Relaxed structures: HfZrTiO6

In HfZrTiO6, every Ti atom was replaced by Si, Ge or Sn. Each began in the structure of HfZrTiO6, and the atoms and the lattice relaxed within its symmetry.

HfZrSiO6 (P3m1), unstable to distortion according to a learned potential, relaxed in PBE (VASP):
{"group": "P3m1", "cell": {"a": 3.586, "c": 8.171}, "sites": [["Hf", "1c", "2/3", "1/3", 0.6866], ["O", "1a", 0, 0, 0.2152], ["O", "1a", 0, 0, 0.7825], ["O", "1b", "1/3", "2/3", 0.0582], ["O", "1b", "1/3", "2/3", 0.5995], ["O", "1c", "2/3", "1/3", 0.4059], ["O", "1c", "2/3", "1/3", 0.9407], ["Si", "1a", 0, 0, 0.9986], ["Zr", "1b", "1/3", "2/3", 0.3128]]}

HfZrGeO6 (P3m1), unstable to distortion according to a learned potential, relaxed in PBE (VASP):
{"group": "P3m1", "cell": {"a": 3.552, "c": 8.672}, "sites": [["Ge", "1a", 0, 0, 0.9981], ["Hf", "1c", "2/3", "1/3", 0.6758], ["O", "1a", 0, 0, 0.2337], ["O", "1a", 0, 0, 0.765], ["O", "1b", "1/3", "2/3", 0.0718], ["O", "1b", "1/3", "2/3", 0.5902], ["O", "1c", "2/3", "1/3", 0.4149], ["O", "1c", "2/3", "1/3", 0.9259], ["Zr", "1b", "1/3", "2/3", 0.3246]]}

HfZrSnO6 (P3m1), unstable to distortion according to a learned potential, relaxed in PBE (VASP):
{"group": "P3m1", "cell": {"a": 3.576, "c": 9.069}, "sites": [["Hf", "1c", "2/3", "1/3", 0.6643], ["O", "1a", 0, 0, 0.2521], ["O", "1a", 0, 0, 0.7468], ["O", "1b", "1/3", "2/3", 0.0844], ["O", "1b", "1/3", "2/3", 0.5829], ["O", "1c", "2/3", "1/3", 0.4218], ["O", "1c", "2/3", "1/3", 0.9125], ["Sn", "1a", 0, 0, 0.9982], ["Zr", "1b", "1/3", "2/3", 0.3371]]}

HfZrSiO6 (P3m1), held on the lattice of HfZrTiO6, relaxed in PBE (VASP):
{"group": "P3m1", "cell": {"a": 3.566, "c": 8.589}, "sites": [["Hf", "1c", "2/3", "1/3", 0.6921], ["O", "1a", 0, 0, 0.2099], ["O", "1a", 0, 0, 0.7879], ["O", "1b", "1/3", "2/3", 0.0615], ["O", "1b", "1/3", "2/3", 0.6037], ["O", "1c", "2/3", "1/3", 0.4015], ["O", "1c", "2/3", "1/3", 0.937], ["Si", "1a", 0, 0, 0.9986], ["Zr", "1b", "1/3", "2/3", 0.3079]]}
